Relaxed structures: LiF2H

One point defect at a time was put into LiF2H: Li vacancy; H interstitial. The perfect cell has 32 atoms. Its lattice was held, and the atoms relaxed.

LiF2H (P63/mmc), relaxed in r2SCAN (VASP):
{"group": "P6_3/mmc", "cell": {"a": 2.937, "c": 8.745}, "sites": [["F", "4f", "1/3", "2/3", 0.12], ["H", "2c", "1/3", "2/3", 0.25], ["Li", "2a", 0, 0, 0]]}

LiF2H (P63/mmc), relaxed in PBEsol (VASP):
{"group": "P6_3/mmc", "cell": {"a": 2.975, "c": 8.771}, "sites": [["F", "4f", "1/3", "2/3", 0.6197], ["H", "2d", "1/3", "2/3", 0.75], ["Li", "2a", 0, 0, 0]]}

LiF2H (P63/mmc), relaxed in mBEEF (VASP):
{"group": "P6_3/mmc", "cell": {"a": 2.956, "c": 8.695}, "sites": [["F", "4f", "1/3", "2/3", 0.6201], ["H", "2d", "1/3", "2/3", 0.75], ["Li", "2a", 0, 0, 0]]}

A neutral Li vacancy in LiF2H (P63/mmc), 32-atom cell, spin-polarized, relaxed in r2SCAN (VASP):
{"group": "P-3m1", "cell": {"a": 5.873, "c": 8.745}, "sites": [["F", "2d", "1/3", "2/3", 0.6184], ["F", "2d", "1/3", "2/3", 0.8779], ["F", "6i", 0.1663, 0.3326, 0.3817], ["F", "6i", 0.1782, 0.3565, 0.123], ["H", "2d", "1/3", "2/3", 0.7499], ["H", "6i", 0.17, 0.34, 0.2512], ["Li", "1b", 0, 0, 0.5], ["Li", "3e", 0, 0.5, 0], ["Li", "3f", 0, 0.5, 0.5]]}

A neutral Li vacancy in LiF2H (P63/mmc), 32-atom cell, spin-polarized, relaxed in PBEsol (VASP):
{"group": "P-3m1", "cell": {"a": 5.95, "c": 8.771}, "sites": [["F", "2d", "1/3", "2/3", 0.6178], ["F", "2d", "1/3", "2/3", 0.8778], ["F", "6i", 0.1663, 0.3327, 0.3821], ["F", "6i", 0.1796, 0.3592, 0.1228], ["H", "2d", "1/3", "2/3", 0.7492], ["H", "6i", 0.1709, 0.3418, 0.2512], ["Li", "1b", 0, 0, 0.5], ["Li", "3e", 0, 0.5, 0], ["Li", "3f", 0, 0.5, 0.5]]}

A neutral Li vacancy in LiF2H (P63/mmc), 32-atom cell, spin-polarized, relaxed in mBEEF (VASP):
{"group": "P-3m1", "cell": {"a": 5.912, "c": 8.695}, "sites": [["F", "2d", "1/3", "2/3", 0.6188], ["F", "2d", "1/3", "2/3", 0.8787], ["F", "6i", 0.167, 0.334, 0.3837], ["F", "6i", 0.1754, 0.3507, 0.1187], ["H", "2d", "1/3", "2/3", 0.757], ["H", "6i", 0.1694, 0.3389, 0.2334], ["Li", "1b", 0, 0, 0.5], ["Li", "3e", 0, 0.5, 0], ["Li", "3f", 0, 0.5, 0.5]]}

A neutral H interstitial in LiF2H (P63/mmc), 32-atom cell, spin-polarized, relaxed in r2SCAN (VASP):
{"group": "P3m1", "cell": {"a": 5.873, "c": 8.745}, "sites": [["F", "1a", 0, 0, 0.6218], ["F", "1a", 0, 0, 0.8829], ["F", "1b", "1/3", "2/3", 0.1224], ["F", "1b", "1/3", "2/3", 0.3821], ["F", "3d", 0.003, 0.5015, 0.6223], ["F", "3d", 0.0031, 0.5016, 0.8817], ["F", "3d", 0.3514, 0.1757, 0.383], ["F", "3d", 0.3521, 0.1761, 0.1211], ["H", "1a", 0, 0, 0.2512], ["H", "1a", 0, 0, 0.7523], ["H", "1b", "1/3", "2/3", 0.2523], ["H", "3d", 0.0045, 0.5023, 0.7519], ["H", "3d", 0.3552, 0.1776, 0.2519], ["Li", "1c", "2/3", "1/3", 0.5074], ["Li", "1c", "2/3", "1/3", 0.9948], ["Li", "3d", 0.1671, 0.3342, 0.5007], ["Li", "3d", 0.1671, 0.3343, 0.0035]]}

A neutral H interstitial in LiF2H (P63/mmc), 32-atom cell, spin-polarized, relaxed in PBEsol (VASP):
{"group": "P3m1", "cell": {"a": 5.95, "c": 8.771}, "sites": [["F", "1a", 0, 0, 0.6212], ["F", "1a", 0, 0, 0.8829], ["F", "1b", "1/3", "2/3", 0.1218], ["F", "1b", "1/3", "2/3", 0.3822], ["F", "3d", 0.0028, 0.5014, 0.882], ["F", "3d", 0.0028, 0.5014, 0.6219], ["F", "3d", 0.3505, 0.1753, 0.3832], ["F", "3d", 0.3506, 0.1753, 0.1208], ["H", "1a", 0, 0, 0.2515], ["H", "1a", 0, 0, 0.752], ["H", "1b", "1/3", "2/3", 0.252], ["H", "3d", 0.0041, 0.5021, 0.752], ["H", "3d", 0.3525, 0.1762, 0.252], ["Li", "1c", "2/3", "1/3", 0.5076], ["Li", "1c", "2/3", "1/3", 0.9963], ["Li", "3d", 0.1672, 0.3344, 0.5006], ["Li", "3d", 0.1672, 0.3345, 0.0033]]}
